Relaxed structures: Sr2Fe2OSe2F2

One point defect at a time was put into Sr2Fe2OSe2F2: Fe vacancy; Sr vacancy; Fe interstitial. The perfect cell has 36 atoms. Its lattice was held, and the atoms relaxed.

Sr2Fe2OSe2F2 (I4/mmm), spin-polarized, relaxed in r2SCAN:
{"group": "I4/mmm", "cell": {"a": 4.073, "c": 18.721}, "sites": [["F", "4d", 0, 0.5, 0.25], ["Fe", "4c", 0, 0.5, 0], ["O", "2a", 0, 0, 0], ["Se", "4e", 0, 0, 0.4043], ["Sr", "4e", 0, 0, 0.1746]]}

A neutral Fe vacancy in Sr2Fe2OSe2F2 (I4/mmm), 36-atom cell, spin-polarized, relaxed in r2SCAN:
{"group": "P-1", "cell": {"a": 8.146, "b": 8.146, "c": 9.794, "alpha": 102.0, "beta": 102.0, "gamma": 90.0}, "sites": [["F", "2i", 0.1239, 0.1227, 0.4979], ["F", "2i", 0.1258, 0.6282, 0.5055], ["F", "2i", 0.374, 0.3728, 0.4982], ["F", "2i", 0.3752, 0.8775, 0.5031], ["Fe", "1c", 0, 0.5, 0], ["Fe", "1d", 0.5, 0, 0], ["Fe", "1e", 0.5, 0.5, 0], ["Fe", "2i", 0.2298, 0.759, 0.9985], ["Fe", "2i", 0.2303, 0.2405, 0.9999], ["O", "2i", 0.2521, 0.4995, 0.9974], ["O", "2i", 0.2614, 0.999, 0.9964], ["Se", "2i", 0.0496, 0.7896, 0.1946], ["Se", "2i", 0.0501, 0.3083, 0.1953], ["Se", "2i", 0.4537, 0.2038, 0.8082], ["Se", "2i", 0.4541, 0.7003, 0.8081], ["Sr", "2i", 0.162, 0.4108, 0.6485], ["Sr", "2i", 0.1632, 0.9153, 0.6561], ["Sr", "2i", 0.3357, 0.0852, 0.3467], ["Sr", "2i", 0.338, 0.59, 0.3538]]}

A neutral Fe vacancy in Sr2Fe2OSe2F2 (I4/mmm), 36-atom cell, spin-polarized, relaxed in PBEsol:
{"group": "P-1", "cell": {"a": 8.025, "b": 8.025, "c": 9.704, "alpha": 101.93, "beta": 101.93, "gamma": 90.0}, "sites": [["F", "2i", 0.1233, 0.125, 0.504], ["F", "2i", 0.1248, 0.6284, 0.5095], ["F", "2i", 0.3737, 0.3752, 0.5051], ["F", "2i", 0.3744, 0.8779, 0.5072], ["Fe", "1c", 0, 0.5, 0], ["Fe", "1d", 0.5, 0, 0], ["Fe", "1e", 0.5, 0.5, 0], ["Fe", "2i", 0.2428, 0.7552, 0.9945], ["Fe", "2i", 0.243, 0.2422, 0.9953], ["O", "2i", 0.2459, 0.4953, 0.9811], ["O", "2i", 0.2658, 0.9946, 0.9784], ["Se", "2i", 0.0545, 0.793, 0.1882], ["Se", "2i", 0.0547, 0.3015, 0.1886], ["Se", "2i", 0.4637, 0.2039, 0.8132], ["Se", "2i", 0.4638, 0.7028, 0.8131], ["Sr", "2i", 0.1591, 0.4134, 0.658], ["Sr", "2i", 0.1619, 0.9168, 0.6633], ["Sr", "2i", 0.3329, 0.0872, 0.3517], ["Sr", "2i", 0.333, 0.5897, 0.3557]]}

A neutral Sr vacancy in Sr2Fe2OSe2F2 (I4/mmm), 36-atom cell, spin-polarized, relaxed in r2SCAN:
35
Lattice="0 -8.1458 0 8.1458 0 0 -2.0365 -2.0365 9.3607" pbc="T T T"
Fe 2.061 -8.085 0.014
O 4.082 -8.147 0.025
Fe 0.061 -6.085 0.014
Fe 4.184 -6.089 0.035
Fe 6.084 -4.203 0.04
O -0.001 -4.064 0.025
Fe 2.057 -3.962 0.035
Fe 3.943 -2.062 0.04
Fe 8.043 -2.032 0.023
Fe 6.114 -0.103 0.023
O 0.006 -8.14 0.057
Se 2.079 -6.066 1.751
Se 6.107 -6.108 1.798
Se 6.07 -2.076 1.776
Se 2.038 -2.039 1.798
Sr 0.009 -8.137 3.2
Sr 4.065 -8.127 3.301
Sr 0.019 -4.081 3.301
F 1.981 -8.137 4.629
F 6.164 -8.14 4.609
F 0.009 -6.165 4.629
F 0.006 -1.982 4.609
F 4.063 -6.301 4.822
F 1.844 -4.083 4.822
F 6.309 -4.078 4.786
F 4.068 -1.837 4.786
Sr 6.093 -2.053 5.947
Sr 2.048 -6.098 6.02
Sr 6.096 -6.093 5.97
Sr 2.053 -2.05 5.97
Se 4.097 -8.173 7.607
Se -0.002 -8.148 7.573
Se 4.078 -4.068 7.59
Se -0.027 -4.049 7.607
O 2.032 -6.114 9.205

A neutral Sr vacancy in Sr2Fe2OSe2F2 (I4/mmm), 36-atom cell, spin-polarized, relaxed in PBEsol:
35
Lattice="0 -8.0246 0 8.0246 0 0 -2.0061 -2.0061 9.2799" pbc="T T T"
Fe 2.001 -8.02 0.044
O 4.01 -8.02 0.022
Fe 0.005 -6.023 0.044
O 0.004 -4.014 0.022
O 0.006 -8.018 0.118
Fe 6.029 -8.022 0.051
Fe 0.002 -1.996 0.051
Se 2.026 -5.999 1.672
Se 6.004 -6.003 1.694
Se 2.021 -2.02 1.694
Se 6.013 -2.012 1.681
Sr 0.01 -8.014 3.14
Sr 3.995 -7.991 3.25
Sr 0.033 -4.029 3.25
F 1.945 -8.011 4.609
F 6.067 -8.012 4.555
F 0.013 -6.079 4.609
F 0.012 -1.958 4.555
F 6.204 -4.034 4.724
F 3.991 -1.821 4.724
F 3.988 -6.212 4.829
F 1.812 -4.036 4.829
Sr 5.998 -2.027 5.891
Sr 6.01 -6.005 5.963
Sr 2.019 -2.015 5.963
Sr 2.005 -6.019 6.057
Se -0.049 -8.074 7.555
Se 4.066 -8.084 7.614
Se -0.06 -3.959 7.614
Se 4.066 -3.958 7.602
O 2.005 -6.02 9.063
Fe 2.003 -8.014 9.255
Fe 0.01 -6.022 9.255
Fe 4.003 -6.019 9.268
Fe 2.006 -4.021 9.268

A neutral Fe interstitial in Sr2Fe2OSe2F2 (I4/mmm), 36-atom cell, spin-polarized, relaxed in r2SCAN:
37
Lattice="0 -8.1458 0 8.1458 0 0 -2.0365 -2.0365 9.3607" pbc="T T T"
Fe 6.173 -8.138 0.006
Fe 2.052 -8.106 0.068
O 0.05 -8.147 0.2
O 4.113 -8.073 0.2
Fe 4.233 -2.701 0.891
Se 2.104 -5.993 1.748
Se 6.145 -5.971 1.74
Se 2.062 -2.146 1.832
Se 6.284 -2.083 1.861
Sr 0.048 -8.056 3.099
Sr 4.154 -8.086 3.098
Sr 0.058 -4.131 3.308
Sr 4.132 -4.206 3.519
F 2.094 -8.055 4.489
F 0.042 -1.978 4.526
F 4.155 -1.988 4.535
F 6.172 -8.095 4.554
F 0.055 -6.151 4.7
F 6.197 -4.127 4.736
F 4.127 -6.217 4.766
F 2.064 -4.121 4.754
Sr 2.086 -1.902 5.779
Sr 6.177 -1.968 5.942
Sr 2.064 -6.185 6.164
Sr 6.185 -6.197 6.157
Se -0.04 -3.977 7.437
Se 4.206 -3.994 7.416
Se 0.046 -8.27 7.511
Se 4.129 -8.256 7.519
Fe 2.08 -3.503 8.403
O 2.034 -6.178 8.975
O 6.156 -6.108 9.1
Fe 0.001 -6.142 9.205
Fe -1.982 -8.148 9.323
Fe 2.108 -8.144 9.307
Fe 4.103 -6.069 9.26
Fe -2.004 -4.073 9.312
